Relaxed structures: Ti4ZrSe10

Shear strain was applied to Ti4ZrSe10 between [1-100] and [11-20]. The strain is the decrease of the right angle between them, in hundredths of a radian. Only the atoms relaxed in the strained cells.

Ti4ZrSe10 (P-3m1), +0.75% shear strain between [1-100] and [11-20], relaxed in r2SCAN+D3(BJ) (VASP):
{"group": "P-1", "cell": {"a": 3.581, "b": 3.592, "c": 30.193, "alpha": 90.0, "beta": 90.0, "gamma": 119.68}, "sites": [["Se", "2i", 0.3332, 0.6653, 0.2472], ["Se", "2i", 0.3332, 0.6658, 0.0493], ["Se", "2i", 0.3333, 0.6654, 0.4452], ["Se", "2i", 0.3334, 0.6663, 0.6535], ["Se", "2i", 0.3334, 0.6659, 0.8514], ["Ti", "2i", 0.0001, 0.9999, 0.0989], ["Ti", "2i", 0.0002, 0.0005, 0.7031], ["Zr", "1b", 0, 0, 0.5]]}

Ti4ZrSe10 (P-3m1), +0.75% shear strain between [1-100] and [11-20], relaxed in rev-vdW-DF2 (VASP):
{"group": "P-1", "cell": {"a": 3.56, "b": 3.571, "c": 29.984, "alpha": 90.0, "beta": 90.0, "gamma": 119.68}, "sites": [["Se", "2i", 0.3333, 0.6658, 0.048], ["Se", "2i", 0.3333, 0.6655, 0.2458], ["Se", "2i", 0.3333, 0.6653, 0.4438], ["Se", "2i", 0.3334, 0.6661, 0.6523], ["Se", "2i", 0.3334, 0.6659, 0.8502], ["Ti", "2i", 0, 0, 0.9011], ["Ti", "2i", 0, 0.0003, 0.2968], ["Zr", "1b", 0, 0, 0.5]]}

Ti4ZrSe10 (P-3m1), +1.5% shear strain between [1-100] and [11-20], relaxed in r2SCAN+D3(BJ) (VASP):
{"group": "P-1", "cell": {"a": 3.569, "b": 3.593, "c": 30.193, "alpha": 90.0, "beta": 90.0, "gamma": 119.35}, "sites": [["Se", "2i", 0.333, 0.6645, 0.2472], ["Se", "2i", 0.3332, 0.6652, 0.8514], ["Se", "2i", 0.3334, 0.6642, 0.4453], ["Se", "2i", 0.3336, 0.6649, 0.0493], ["Se", "2i", 0.3337, 0.6656, 0.6535], ["Ti", "2i", 0.0003, 0.0006, 0.7031], ["Ti", "2i", 0.0006, 0.0002, 0.9011], ["Zr", "1b", 0, 0, 0.5]]}

Ti4ZrSe10 (P-3m1), +1.5% shear strain between [1-100] and [11-20], relaxed in rev-vdW-DF2 (VASP):
{"group": "P-1", "cell": {"a": 3.548, "b": 3.571, "c": 29.984, "alpha": 90.0, "beta": 90.0, "gamma": 119.35}, "sites": [["Se", "2i", 0.3332, 0.6645, 0.2458], ["Se", "2i", 0.3333, 0.6649, 0.048], ["Se", "2i", 0.3334, 0.664, 0.4438], ["Se", "2i", 0.3334, 0.6651, 0.8502], ["Se", "2i", 0.3335, 0.6656, 0.6523], ["Ti", "2i", 0, 0, 0.9011], ["Ti", "2i", 0.0002, 0.0007, 0.2968], ["Zr", "1b", 0, 0, 0.5]]}

Ti4ZrSe10 (P-3m1), +2.25% shear strain between [1-100] and [11-20], relaxed in r2SCAN+D3(BJ) (VASP):
{"group": "P-1", "cell": {"a": 3.558, "b": 3.593, "c": 30.193, "alpha": 90.0, "beta": 90.0, "gamma": 119.03}, "sites": [["Se", "2i", 0.3329, 0.6642, 0.8514], ["Se", "2i", 0.3331, 0.6636, 0.2472], ["Se", "2i", 0.3334, 0.6629, 0.4452], ["Se", "2i", 0.3337, 0.6649, 0.6535], ["Se", "2i", 0.3339, 0.6643, 0.0493], ["Ti", "2i", 0.0005, 0.0007, 0.7031], ["Ti", "2i", 0.0011, 0.0005, 0.9011], ["Zr", "1b", 0, 0, 0.5]]}

Ti4ZrSe10 (P-3m1), +2.25% shear strain between [1-100] and [11-20], relaxed in rev-vdW-DF2 (VASP):
{"group": "P-1", "cell": {"a": 3.537, "b": 3.572, "c": 29.984, "alpha": 90.0, "beta": 90.0, "gamma": 119.03}, "sites": [["Se", "2i", 0.3332, 0.6633, 0.2458], ["Se", "2i", 0.3333, 0.6641, 0.0479], ["Se", "2i", 0.3334, 0.6627, 0.4438], ["Se", "2i", 0.3335, 0.6643, 0.8502], ["Se", "2i", 0.3336, 0.6651, 0.6524], ["Ti", "2i", 0, 0, 0.9011], ["Ti", "2i", 0.0004, 0.0012, 0.2967], ["Zr", "1b", 0, 0, 0.5]]}
